Relaxed structures: Ti2SiGe

One point defect at a time was put into Ti2SiGe: Si vacancy; Ti vacancy (site 1 of 2); Ge vacancy. The perfect cell has 32 atoms. Its lattice was held, and the atoms relaxed.

A neutral Si vacancy in Ti2SiGe (Pmmm), 32-atom cell, relaxed in PBE (GPAW):
{"group": "Fmmm", "cell": {"a": 8.916, "b": 14.646, "c": 15.158}, "sites": [["Ge", "16k", 0.25, 0.1251, 0.25], ["Ge", "16o", 0.2359, 0.1242, 0], ["Si", "4b", 0, 0, 0.5], ["Si", "8c", 0, 0.25, 0.25], ["Si", "8h", 0, 0.2488, 0], ["Si", "8i", 0, 0, 0.2494], ["Ti", "16j", 0.25, 0.25, 0.1253], ["Ti", "16m", 0, 0.1249, 0.3768], ["Ti", "16m", 0, 0.1277, 0.1266], ["Ti", "16n", 0.2488, 0, 0.3761]]}

A neutral Ti vacancy (site 1 of 2) in Ti2SiGe (Pmmm), 32-atom cell, relaxed in PBE (GPAW):
{"group": "Fmmm", "cell": {"a": 8.916, "b": 14.646, "c": 15.158}, "sites": [["Ge", "16j", 0.25, 0.25, 0.1243], ["Ge", "16n", 0.2398, 0, 0.3748], ["Si", "16m", 0, 0.1237, 0.3745], ["Si", "16m", 0, 0.1256, 0.1237], ["Ti", "4a", 0, 0, 0], ["Ti", "8c", 0, 0.25, 0.25], ["Ti", "8h", 0, 0.2477, 0], ["Ti", "8i", 0, 0, 0.2433], ["Ti", "16k", 0.25, 0.1249, 0.25], ["Ti", "16o", 0.2364, 0.1241, 0.5]]}
